Relaxed structures: Hf5ZrN6

One point defect at a time was put into Hf5ZrN6: N vacancy (site 4 of 4); Hf vacancy (site 3 of 3); N interstitial. The perfect cell has 24 atoms. Its lattice was held, and the atoms relaxed.

A neutral N vacancy (site 4 of 4) in Hf5ZrN6 (P2/m), 24-atom cell, relaxed in PBEsol (VASP):
23
Lattice="0 -6.3691 0 5.5114 -3.1845 0.0022 0.0031 3.1845 7.7952" pbc="T T T"
Zr 0.01 -3.156 0.015
Hf 2.712 -1.592 0.028
Zr 0.01 -0.028 0.015
N 3.643 -6.369 1.324
N 0.947 -4.777 1.334
N 3.643 -3.184 1.324
N 0.946 -1.592 1.335
Hf 4.606 -7.961 2.601
Hf 1.837 -6.353 2.609
Hf 4.591 -4.777 2.585
Hf 1.837 -3.2 2.609
N 2.755 -4.777 3.894
N 0.007 -3.185 3.888
N 2.763 -1.592 3.907
N 0.007 0.001 3.888
Hf 3.67 -3.16 5.176
Hf 0.954 -1.592 5.18
Hf 3.67 -0.025 5.176
Hf 0.913 1.592 5.224
N 1.867 -3.185 6.478
N 4.567 -1.592 6.462
N 1.867 0.001 6.478
Hf 2.761 -1.592 7.776

A neutral N interstitial in Hf5ZrN6 (P2/m), 24-atom cell, relaxed in PBEsol (VASP):
25
Lattice="0 -6.3691 0 5.5114 -3.1845 0.0022 0.0031 3.1845 7.7952" pbc="T T T"
Hf 2.754 -4.777 0.005
N 4.585 -7.961 0.623
N 0.948 -1.592 1.327
N 3.544 -6.173 1.416
N 1.15 -4.777 1.433
N 3.544 -3.381 1.416
Hf 4.599 -7.961 2.595
Hf 4.593 -4.777 2.618
Hf 1.834 -3.188 2.626
Hf 1.834 0.004 2.626
N 5.497 -6.382 3.904
N 2.766 -4.777 3.917
N 5.497 -3.172 3.904
N 2.777 -1.592 3.884
Hf 0.917 -4.777 5.18
Hf 3.67 -3.169 5.188
Hf 0.943 -1.592 5.189
Hf 3.67 -0.015 5.188
N 4.589 -4.777 6.182
N 1.855 -3.199 6.483
N 4.587 -1.592 6.462
N 1.855 0.015 6.483
Zr 0.011 0.022 7.782
Hf 2.732 1.592 7.787
Zr 0.011 3.162 7.782
